Crystal record: Cu2Al2S2TeSe (Pm)

Cu2Al2S2TeSe was built from CuAlSTe (I212121) by rearranging the Al and Cu atoms into a pattern of space group Ama2, then replacing 50% of the Te by Se in an ordered pattern.

How was it computed?
HSE06: hybrid DFT (VASP), gave the structure
r2SCAN: meta-GGA DFT (VASP), relaxed for itself

Computing times, on virtual CPUs of a shared Intel Xeon server
Method | k-points | One run
HSE06 (VASP) | 2×2×2 | 6.3 min on 8 CPUs
r2SCAN (VASP) | 4×4×4 | 3.8 min on 12 CPUs
MGGAC (VASP) | 4×4×4 | 5.2 min on 6 CPUs
One run is the wall time to compute the 16-atom cell from scratch, at fixed geometry with those k-points, plus any analysis of its bands, orbitals and charges, which differs between methods. Semilocal runs correct the energies, forces and stresses of HSE06 (VASP) for a coarse k-mesh, and a single run's time leaves them out.

Spin-orbit coupling is left out of the properties listed below, though the crystal holds Te. The formation energy's elemental references include the S8 molecule. The HSE06 k-mesh is coarse, which can put its gap about 0.1 eV off.

Where are the atoms?
The crystal is monoclinic (Pm). Its primitive cell in extended XYZ format, in Å:
16
Lattice="-2.7788 2.7666 5.493 2.8281 -2.8157 5.5421 5.5872 5.6119 0" pbc="T T T"
Al 2.584 1.618 1.339
Al 5.712 4.091 6.892
Al 2.771 -1.467 4.392
Al 5.67 1.445 4.392
Cu 2.746 4.104 4.338
Cu 2.993 1.211 6.748
Cu 2.75 7.039 6.675
Cu 0.098 1.445 4.338
S -1.362 2.878 5.537
S 4.308 2.809 5.582
S 1.401 -0.112 5.582
S 1.306 5.558 5.537
Se 1.378 2.818 2.871
Se 4.236 5.56 8.311
Te 1.432 2.764 8.216
Te 4.245 5.552 2.933

What does the calculation predict?
Property | Method and value
Band gap (eV) | HSE06 gives 1.08, r2SCAN gives 0.47
Formation energy (eV/atom) | HSE06 gives −0.728, r2SCAN gives −0.698
Volume per atom (Å³) | HSE06 gives 21.61, r2SCAN gives 21.27

In HSE06 the gap is direct in this ordered cell; the valence edge is mainly Cu d, Te p and Se p. PBEsol in the program VASP disagrees on the band gap, giving 0.06 eV.

What is known of its stability?
At 0 K, the machine-learned potential PET-MAD-S 1.6 finds no imaginary vibration in a supercell of 64 atoms. Its HSE06 energy of mixing from CuAlSTe and CuAlSSe in the Ama2 structure is +3 meV/atom.